Relaxed structures: La2W3O12

In La2W3O12, one W atom in 6 (4-fold site) was replaced by Cr, Cu or Ru. All runs used one cell of 34 atoms, in which the atoms and the lattice relaxed.

La2W3O12 (C2/c), relaxed in HSEsol:
{"group": "C2/c", "cell": {"a": 7.869, "b": 11.72, "c": 11.642, "beta": 109.73}, "sites": [["La", "8f", 0.1814, 0.1266, 0.5951], ["O", "8f", 0.0112, 0.0397, 0.3858], ["O", "8f", 0.0689, 0.3008, 0.4618], ["O", "8f", 0.1172, 0.2121, 0.9297], ["O", "8f", 0.1357, 0.4622, 0.9414], ["O", "8f", 0.1903, 0.2034, 0.2821], ["O", "8f", 0.2238, 0.4197, 0.1905], ["W", "4e", 0, 0.1166, 0.25], ["W", "8f", 0.1534, 0.3532, 0.0453]]}

Cr substituting for W (4-fold site) in La2W3O12 (C2/c), 1 in 6, relaxed in HSE06:
{"group": "C2", "cell": {"a": 7.953, "b": 11.957, "c": 11.503, "beta": 108.77}, "sites": [["Cr", "2b", 0, 0.8822, 0.5], ["La", "4c", 0.1802, 0.1266, 0.347], ["La", "4c", 0.1818, 0.872, 0.8421], ["O", "4c", 0.0068, 0.9571, 0.623], ["O", "4c", 0.0109, 0.04, 0.1367], ["O", "4c", 0.0715, 0.3037, 0.2179], ["O", "4c", 0.0818, 0.692, 0.724], ["O", "4c", 0.116, 0.7896, 0.1824], ["O", "4c", 0.1228, 0.2093, 0.6844], ["O", "4c", 0.1379, 0.5371, 0.1898], ["O", "4c", 0.1409, 0.4588, 0.6886], ["O", "4c", 0.1732, 0.8047, 0.5334], ["O", "4c", 0.1867, 0.2034, 0.0299], ["O", "4c", 0.2071, 0.5915, 0.4386], ["O", "4c", 0.2195, 0.4148, 0.9397], ["W", "2a", 0, 0.1175, 0], ["W", "4c", 0.1445, 0.648, 0.2888], ["W", "4c", 0.1522, 0.3516, 0.7924]]}

Cr substituting for W (4-fold site) in La2W3O12 (C2/c), 1 in 6, relaxed in PBEsol:
{"group": "C2", "cell": {"a": 7.914, "b": 11.833, "c": 11.423, "beta": 108.73}, "sites": [["Cr", "2b", 0, 0.8806, 0.5], ["La", "4c", 0.1789, 0.1266, 0.3474], ["La", "4c", 0.1809, 0.8729, 0.8424], ["O", "4c", 0.0105, 0.9571, 0.6255], ["O", "4c", 0.0142, 0.0402, 0.139], ["O", "4c", 0.0726, 0.303, 0.2168], ["O", "4c", 0.0844, 0.6927, 0.7242], ["O", "4c", 0.1145, 0.7896, 0.1795], ["O", "4c", 0.1225, 0.2092, 0.6825], ["O", "4c", 0.1349, 0.5353, 0.1862], ["O", "4c", 0.1401, 0.4603, 0.6861], ["O", "4c", 0.1761, 0.8012, 0.5309], ["O", "4c", 0.1885, 0.2063, 0.0263], ["O", "4c", 0.206, 0.5858, 0.4391], ["O", "4c", 0.2209, 0.4209, 0.9411], ["W", "2a", 0, 0.1188, 0], ["W", "4c", 0.1436, 0.6468, 0.2888], ["W", "4c", 0.1528, 0.3528, 0.7936]]}

Cr substituting for W (4-fold site) in La2W3O12 (C2/c), 1 in 6, relaxed in r2SCAN:
{"group": "C2", "cell": {"a": 7.929, "b": 11.913, "c": 11.469, "beta": 108.59}, "sites": [["Cr", "2b", 0, 0.8805, 0.5], ["La", "4c", 0.18, 0.1263, 0.3489], ["La", "4c", 0.1817, 0.8729, 0.8437], ["O", "4c", 0.0116, 0.9566, 0.6247], ["O", "4c", 0.0145, 0.0407, 0.138], ["O", "4c", 0.0714, 0.3027, 0.2169], ["O", "4c", 0.0828, 0.6931, 0.7237], ["O", "4c", 0.1159, 0.7892, 0.1786], ["O", "4c", 0.1234, 0.2095, 0.6809], ["O", "4c", 0.1359, 0.537, 0.1863], ["O", "4c", 0.1401, 0.4588, 0.686], ["O", "4c", 0.1754, 0.802, 0.5293], ["O", "4c", 0.1878, 0.2056, 0.0256], ["O", "4c", 0.2031, 0.585, 0.4374], ["O", "4c", 0.2174, 0.421, 0.9391], ["W", "2a", 0, 0.119, 0], ["W", "4c", 0.144, 0.6468, 0.2889], ["W", "4c", 0.1527, 0.3528, 0.7931]]}

Cr substituting for W (4-fold site) in La2W3O12 (C2/c), 1 in 6, relaxed in r2SCAN+rVV10:
{"group": "C2", "cell": {"a": 7.879, "b": 11.834, "c": 11.355, "beta": 108.33}, "sites": [["Cr", "2b", 0, 0.8793, 0.5], ["La", "4c", 0.1792, 0.1262, 0.3509], ["La", "4c", 0.1815, 0.8735, 0.8454], ["O", "4c", 0.0159, 0.9564, 0.626], ["O", "4c", 0.0177, 0.0412, 0.1391], ["O", "4c", 0.072, 0.302, 0.2168], ["O", "4c", 0.0848, 0.6935, 0.7241], ["O", "4c", 0.1156, 0.7889, 0.1757], ["O", "4c", 0.1244, 0.2096, 0.6781], ["O", "4c", 0.134, 0.5374, 0.1823], ["O", "4c", 0.14, 0.4582, 0.6828], ["O", "4c", 0.1761, 0.8004, 0.525], ["O", "4c", 0.1886, 0.2075, 0.0214], ["O", "4c", 0.1985, 0.5796, 0.4358], ["O", "4c", 0.2149, 0.4262, 0.9381], ["W", "2a", 0, 0.1208, 0], ["W", "4c", 0.1425, 0.6458, 0.2883], ["W", "4c", 0.1527, 0.3536, 0.7932]]}

Cr substituting for W (4-fold site) in La2W3O12 (C2/c), 1 in 6, relaxed in HSEsol:
{"group": "C2", "cell": {"a": 7.888, "b": 11.792, "c": 11.395, "beta": 108.77}, "sites": [["Cr", "2b", 0, 0.8813, 0.5], ["La", "4c", 0.1791, 0.1265, 0.3477], ["La", "4c", 0.1819, 0.8727, 0.8425], ["O", "4c", 0.0099, 0.9569, 0.624], ["O", "4c", 0.0131, 0.0401, 0.1382], ["O", "4c", 0.0708, 0.3028, 0.2167], ["O", "4c", 0.0834, 0.6929, 0.7238], ["O", "4c", 0.115, 0.7895, 0.1806], ["O", "4c", 0.1237, 0.2092, 0.6834], ["O", "4c", 0.1346, 0.5359, 0.1874], ["O", "4c", 0.1406, 0.4596, 0.687], ["O", "4c", 0.1738, 0.803, 0.5311], ["O", "4c", 0.1873, 0.2049, 0.0274], ["O", "4c", 0.2056, 0.5877, 0.4382], ["O", "4c", 0.2211, 0.419, 0.9401], ["W", "2a", 0, 0.1179, 0], ["W", "4c", 0.1431, 0.6471, 0.2885], ["W", "4c", 0.1531, 0.3524, 0.7931]]}

Cu substituting for W (4-fold site) in La2W3O12 (C2/c), 1 in 6, spin-polarized, relaxed in HSE06:
{"group": "C2", "cell": {"a": 8.117, "b": 11.783, "c": 11.468, "beta": 107.18}, "sites": [["Cu", "2b", 0, 0.8638, 0.5], ["La", "4c", 0.1344, 0.1127, 0.3412], ["La", "4c", 0.1954, 0.8846, 0.8315], ["O", "4c", 0.0037, 0.044, 0.8667], ["O", "4c", 0.0211, 0.9534, 0.6376], ["O", "4c", 0.0567, 0.3087, 0.224], ["O", "4c", 0.0976, 0.7961, 0.1788], ["O", "4c", 0.1074, 0.5451, 0.2004], ["O", "4c", 0.1084, 0.701, 0.7222], ["O", "4c", 0.1506, 0.2074, 0.694], ["O", "4c", 0.1594, 0.4609, 0.6893], ["O", "4c", 0.1643, 0.61, 0.4513], ["O", "4c", 0.1821, 0.21, 0.0352], ["O", "4c", 0.1824, 0.7337, 0.4723], ["O", "4c", 0.2235, 0.418, 0.9394], ["W", "2a", 0, 0.1237, 0], ["W", "4c", 0.1111, 0.6667, 0.2859], ["W", "4c", 0.1644, 0.3538, 0.7938]]}

Cu substituting for W (4-fold site) in La2W3O12 (C2/c), 1 in 6, spin-polarized, relaxed in PBEsol:
{"group": "C2", "cell": {"a": 8.069, "b": 11.636, "c": 11.292, "beta": 106.59}, "sites": [["Cu", "2b", 0, 0.8567, 0.5], ["La", "4c", 0.139, 0.1136, 0.343], ["La", "4c", 0.1902, 0.8849, 0.8329], ["O", "4c", 0.0083, 0.045, 0.1358], ["O", "4c", 0.0138, 0.9517, 0.6364], ["O", "4c", 0.0591, 0.3047, 0.2173], ["O", "4c", 0.099, 0.795, 0.1714], ["O", "4c", 0.1105, 0.5389, 0.1977], ["O", "4c", 0.1134, 0.6982, 0.73], ["O", "4c", 0.1491, 0.2057, 0.6938], ["O", "4c", 0.1551, 0.6084, 0.4501], ["O", "4c", 0.1556, 0.4586, 0.6874], ["O", "4c", 0.171, 0.7375, 0.4686], ["O", "4c", 0.1848, 0.2166, 0.0221], ["O", "4c", 0.2218, 0.4294, 0.9426], ["W", "2a", 0, 0.1294, 0], ["W", "4c", 0.1113, 0.6648, 0.282], ["W", "4c", 0.1625, 0.3541, 0.7994]]}

Cu substituting for W (4-fold site) in La2W3O12 (C2/c), 1 in 6, spin-polarized, relaxed in r2SCAN:
{"group": "C2", "cell": {"a": 8.103, "b": 11.726, "c": 11.353, "beta": 106.64}, "sites": [["Cu", "2b", 0, 0.8585, 0.5], ["La", "4c", 0.138, 0.113, 0.3445], ["La", "4c", 0.1927, 0.8852, 0.8339], ["O", "4c", 0.0065, 0.0451, 0.135], ["O", "4c", 0.0182, 0.9521, 0.6362], ["O", "4c", 0.0577, 0.3061, 0.2197], ["O", "4c", 0.0991, 0.7955, 0.1735], ["O", "4c", 0.1081, 0.5417, 0.1962], ["O", "4c", 0.1122, 0.699, 0.7286], ["O", "4c", 0.1508, 0.2058, 0.6939], ["O", "4c", 0.1555, 0.6081, 0.4486], ["O", "4c", 0.1557, 0.4582, 0.686], ["O", "4c", 0.1727, 0.7359, 0.4696], ["O", "4c", 0.1835, 0.2147, 0.0241], ["O", "4c", 0.2207, 0.427, 0.9397], ["W", "2a", 0, 0.1281, 0], ["W", "4c", 0.1101, 0.665, 0.2819], ["W", "4c", 0.1627, 0.3542, 0.7966]]}

Cu substituting for W (4-fold site) in La2W3O12 (C2/c), 1 in 6, spin-polarized, relaxed in r2SCAN+rVV10:
{"group": "C2", "cell": {"a": 8.064, "b": 11.638, "c": 11.192, "beta": 106.13}, "sites": [["Cu", "2b", 0, 0.8563, 0.5], ["La", "4c", 0.1418, 0.113, 0.3468], ["La", "4c", 0.1889, 0.8861, 0.8361], ["O", "4c", 0.0156, 0.0469, 0.1353], ["O", "4c", 0.0172, 0.9517, 0.6363], ["O", "4c", 0.061, 0.3044, 0.2161], ["O", "4c", 0.1008, 0.7955, 0.1683], ["O", "4c", 0.1072, 0.5399, 0.1898], ["O", "4c", 0.1135, 0.6974, 0.7328], ["O", "4c", 0.1503, 0.2034, 0.6966], ["O", "4c", 0.1511, 0.6053, 0.4455], ["O", "4c", 0.1525, 0.4545, 0.6839], ["O", "4c", 0.17, 0.7343, 0.4669], ["O", "4c", 0.1847, 0.2195, 0.0134], ["O", "4c", 0.2162, 0.4352, 0.94], ["W", "2a", 0, 0.1338, 0], ["W", "4c", 0.11, 0.6637, 0.2773], ["W", "4c", 0.16, 0.3541, 0.8003]]}

Ru substituting for W (4-fold site) in La2W3O12 (C2/c), 1 in 6, spin-polarized, relaxed in HSE06:
{"group": "C2", "cell": {"a": 7.938, "b": 11.931, "c": 11.645, "beta": 109.2}, "sites": [["La", "4c", 0.1815, 0.1271, 0.3458], ["La", "4c", 0.1825, 0.8721, 0.8445], ["O", "4c", 0.0089, 0.0398, 0.1352], ["O", "4c", 0.0102, 0.959, 0.6337], ["O", "4c", 0.0708, 0.3031, 0.2158], ["O", "4c", 0.0741, 0.6962, 0.7162], ["O", "4c", 0.1172, 0.7888, 0.182], ["O", "4c", 0.1194, 0.2109, 0.682], ["O", "4c", 0.1373, 0.539, 0.1918], ["O", "4c", 0.1393, 0.4605, 0.6911], ["O", "4c", 0.1883, 0.2022, 0.0329], ["O", "4c", 0.1883, 0.7998, 0.5302], ["O", "4c", 0.2168, 0.5866, 0.4398], ["O", "4c", 0.2205, 0.415, 0.9394], ["Ru", "2b", 0, 0.8831, 0.5], ["W", "2a", 0, 0.1164, 0], ["W", "4c", 0.15, 0.648, 0.2931], ["W", "4c", 0.1526, 0.3521, 0.7931]]}

Ru substituting for W (4-fold site) in La2W3O12 (C2/c), 1 in 6, spin-polarized, relaxed in PBEsol:
{"group": "C2", "cell": {"a": 7.899, "b": 11.797, "c": 11.581, "beta": 109.24}, "sites": [["La", "4c", 0.1797, 0.1267, 0.3457], ["La", "4c", 0.1824, 0.873, 0.8445], ["O", "4c", 0.0115, 0.0394, 0.1377], ["O", "4c", 0.0134, 0.9592, 0.6359], ["O", "4c", 0.0709, 0.3019, 0.2146], ["O", "4c", 0.076, 0.6977, 0.7147], ["O", "4c", 0.1153, 0.7887, 0.1798], ["O", "4c", 0.1191, 0.2114, 0.6795], ["O", "4c", 0.1344, 0.5374, 0.1896], ["O", "4c", 0.1379, 0.4624, 0.6889], ["O", "4c", 0.1903, 0.2041, 0.0305], ["O", "4c", 0.1911, 0.7969, 0.5265], ["O", "4c", 0.217, 0.581, 0.4412], ["O", "4c", 0.2228, 0.4206, 0.941], ["Ru", "2b", 0, 0.8815, 0.5], ["W", "2a", 0, 0.1166, 0], ["W", "4c", 0.1494, 0.6471, 0.2944], ["W", "4c", 0.1538, 0.3534, 0.7943]]}

Ru substituting for W (4-fold site) in La2W3O12 (C2/c), 1 in 6, spin-polarized, relaxed in r2SCAN:
{"group": "C2", "cell": {"a": 7.914, "b": 11.88, "c": 11.63, "beta": 109.11}, "sites": [["La", "4c", 0.1811, 0.1264, 0.3469], ["La", "4c", 0.1828, 0.873, 0.8456], ["O", "4c", 0.0121, 0.04, 0.1364], ["O", "4c", 0.0138, 0.9589, 0.6352], ["O", "4c", 0.0698, 0.3014, 0.2143], ["O", "4c", 0.0737, 0.698, 0.7144], ["O", "4c", 0.117, 0.7883, 0.1785], ["O", "4c", 0.1196, 0.2116, 0.6781], ["O", "4c", 0.1358, 0.539, 0.1899], ["O", "4c", 0.1382, 0.4608, 0.6892], ["O", "4c", 0.1897, 0.2038, 0.0296], ["O", "4c", 0.1905, 0.7976, 0.5259], ["O", "4c", 0.2145, 0.5803, 0.4396], ["O", "4c", 0.2188, 0.421, 0.9393], ["Ru", "2b", 0, 0.8815, 0.5], ["W", "2a", 0, 0.1174, 0], ["W", "4c", 0.1505, 0.647, 0.2945], ["W", "4c", 0.1536, 0.3533, 0.7944]]}

Ru substituting for W (4-fold site) in La2W3O12 (C2/c), 1 in 6, spin-polarized, relaxed in r2SCAN+rVV10:
{"group": "C2", "cell": {"a": 7.861, "b": 11.793, "c": 11.533, "beta": 108.89}, "sites": [["La", "4c", 0.1797, 0.126, 0.3484], ["La", "4c", 0.1833, 0.8737, 0.8468], ["O", "4c", 0.0147, 0.0403, 0.1376], ["O", "4c", 0.0177, 0.9588, 0.6357], ["O", "4c", 0.069, 0.3002, 0.2134], ["O", "4c", 0.0749, 0.6995, 0.7133], ["O", "4c", 0.1163, 0.7878, 0.1752], ["O", "4c", 0.1208, 0.2122, 0.6747], ["O", "4c", 0.1339, 0.5394, 0.1873], ["O", "4c", 0.1384, 0.4606, 0.6868], ["O", "4c", 0.1908, 0.2052, 0.0262], ["O", "4c", 0.1921, 0.7959, 0.5213], ["O", "4c", 0.2098, 0.5749, 0.4388], ["O", "4c", 0.2166, 0.4263, 0.9388], ["Ru", "2b", 0, 0.8791, 0.5], ["W", "2a", 0, 0.1185, 0], ["W", "4c", 0.1494, 0.6461, 0.2952], ["W", "4c", 0.1546, 0.3543, 0.7951]]}

Ru substituting for W (4-fold site) in La2W3O12 (C2/c), 1 in 6, spin-polarized, relaxed in HSEsol:
{"group": "C2", "cell": {"a": 7.874, "b": 11.756, "c": 11.557, "beta": 109.36}, "sites": [["La", "4c", 0.1807, 0.1267, 0.346], ["La", "4c", 0.1828, 0.8729, 0.8447], ["O", "4c", 0.011, 0.0394, 0.1368], ["O", "4c", 0.0126, 0.9592, 0.6347], ["O", "4c", 0.0695, 0.3018, 0.2141], ["O", "4c", 0.0744, 0.6975, 0.7148], ["O", "4c", 0.1161, 0.7888, 0.1808], ["O", "4c", 0.1196, 0.2112, 0.6807], ["O", "4c", 0.1345, 0.538, 0.1903], ["O", "4c", 0.1376, 0.4616, 0.6898], ["O", "4c", 0.1888, 0.7984, 0.5279], ["O", "4c", 0.189, 0.2031, 0.0312], ["O", "4c", 0.2176, 0.5828, 0.44], ["O", "4c", 0.2231, 0.4189, 0.9399], ["Ru", "2b", 0, 0.8827, 0.5], ["W", "2a", 0, 0.1161, 0], ["W", "4c", 0.1495, 0.6473, 0.2937], ["W", "4c", 0.1535, 0.353, 0.7939]]}
